Tetragonal La2RuCuSb4 from first principles

La2RuCuSb4 was derived from La2CoCuSb4 (P-4m2; itself made from LaCuSb2 by substitution) by replacing Co by Ru.

Method
We optimised the atoms and lattice with plane-wave PBE in VASP, keeping the symmetry. For comparison we relaxed it with the machine-learned potential PET-OMat-S.

Computing times, on virtual CPUs of a shared server
Method | k-points | One run
PBE (VASP) | 9×9×4 | 3.5 min on 8 CPUs
PET-OMat-S | n/a | under 1 s on 1 CPU
One run is the wall time to compute the 8-atom cell from scratch, at fixed geometry with those k-points, plus any analysis of its bands, orbitals and charges, which differs between methods.

The density of states is a broadened average over interpolated bands, and can be 20% or more from the value at the Fermi level itself. The spins were started parallel, and another order may lie lower.

Structure
The crystal is tetragonal (P-4m2). Its primitive cell in POSCAR format:
La2RuCuSb4
1.0
4.4625 0 0
0 4.4625 0
0 0 10.2393
Ru Cu Sb La
1 1 4 2
Direct
0.5 0.5 0.5
0 0 0.5
0.5 0.5 0
0 0 0
0 0.5 0.3593
0.5 0 0.6407
0 0.5 0.7478
0.5 0 0.2522

Stability
At 0 K, PET-OMat-S finds no imaginary vibration in a supercell of 32 atoms.

Properties
Property | Method and value
Formation energy (eV/atom) | PBE gives −0.630, PET-OMat-S gives −0.627
Spin moment per atom (μB) | PBE gives 0.04
Volume per atom (Å³) | PBE gives 25.49, PET-OMat-S gives 25.39
Bulk modulus (GPa) | PET-OMat-S gives 64
Density of states at E_F (states/eV per atom) | PBE gives 0.73

It has no band gap in PBE.